Crystal record: LaCrAsS (P4/nmm)

The starting structure is that of LaFeAsO (P4/nmm), with Fe replaced by Cr and O replaced by S.

Method
Structure relaxed by PBEsol in our DFT code. Relaxed separately: the machine-learned potential PET-OMat-S.

Computing times, on virtual CPUs of a shared Intel Xeon (Granite Rapids) server
Method | k-points | One run
PBEsol (our DFT code) | 8×8×4 | 2.8 min on 2 CPUs
SCAN (VASP) | 8×8×4 | not given
HSE03 (our DFT code) | 5×5×3 | 6.2 min on 2 CPUs
PET-OMat-S | n/a | under 1 s on 1 CPU
One run is the wall time to compute the 8-atom cell from scratch, at fixed geometry with those k-points, plus any analysis of its bands, orbitals and charges, which differs between methods.

The density of states is a broadened average over interpolated bands, and can be 20% or more from the value at the Fermi level itself. The formation energy's elemental references include the S8 molecule. Bulk LaCrAsS was computed with one antiparallel order, which can lower its symmetry. At its relaxed geometry under PBEsol, the parallel order ends about 255 meV per magnetic atom higher, and no other order was tried.

Structure
{"space_group": "P4/nmm (No. 129, origin choice 1)", "abc_angstrom": [4.529, 4.529, 8.505], "angles": [90, 90, 90], "sites": [["S", "2a", 0, 0, 0], ["Cr", "2b", 0, 0, 0.5], ["As", "2c", 0, 0.5, 0.379], ["La", "2c", 0.5, 0, 0.1838]]}

Stability
At 0 K, PET-OMat-S finds no imaginary vibration in a supercell of 64 atoms.

Properties
Property | Method and value
Formation energy (eV/atom) | PBEsol gives −1.010, PET-OMat-S gives −1.004
Volume per atom (Å³) | PBEsol gives 21.81, PET-OMat-S gives 23.70
Bulk modulus (GPa) | PET-OMat-S gives 42
Density of states at E_F (states/eV per atom) | PBEsol gives 0.23

It has no band gap in PBEsol, and the states at the Fermi level are mainly Cr d.